Relaxed structures: Mg2ZnO3

One point defect at a time was put into strained Mg2ZnO3: O vacancy (next to 6 Mg); Mg-on-Zn antisite. The perfect cell has 24 atoms. Its lattice was held, and the atoms relaxed.

Mg2ZnO3 (P-3m1), under +1.2% of biaxial strain in the (0001) plane ({111} on the underlying cubic axes), relaxed in LDA (Quantum ESPRESSO):
{"group": "P-3m1", "cell": {"a": 2.998, "c": 7.166}, "sites": [["Mg", "2d", "1/3", "2/3", 0.1665], ["O", "1a", 0, 0, 0], ["O", "2d", "1/3", "2/3", 0.6709], ["Zn", "1b", 0, 0, 0.5]]}

A neutral O vacancy (next to 6 Mg) in Mg2ZnO3 (P-3m1), under +1.2% of biaxial strain in the (0001) plane ({111} on the underlying cubic axes), 24-atom cell, relaxed in LDA (Quantum ESPRESSO):
{"group": "P-3m1", "cell": {"a": 5.997, "c": 7.166}, "sites": [["Mg", "2d", "1/3", "2/3", 0.1658], ["Mg", "6i", 0.1678, 0.3356, 0.832], ["O", "2d", "1/3", "2/3", 0.6715], ["O", "3e", 0, 0.5, 0], ["O", "6i", 0.167, 0.334, 0.3299], ["Zn", "1b", 0, 0, 0.5], ["Zn", "3f", 0, 0.5, 0.5]]}

A neutral Mg-on-Zn antisite in Mg2ZnO3 (P-3m1), under +1.2% of biaxial strain in the (0001) plane ({111} on the underlying cubic axes), 24-atom cell, relaxed in LDA (Quantum ESPRESSO):
{"group": "P-3m1", "cell": {"a": 5.997, "c": 7.166}, "sites": [["Mg", "1b", 0, 0, 0.5], ["Mg", "2d", "1/3", "2/3", 0.1692], ["Mg", "6i", 0.167, 0.334, 0.8344], ["O", "1a", 0, 0, 0], ["O", "2d", "1/3", "2/3", 0.671], ["O", "3e", 0, 0.5, 0], ["O", "6i", 0.165, 0.33, 0.3303], ["Zn", "3f", 0, 0.5, 0.5]]}
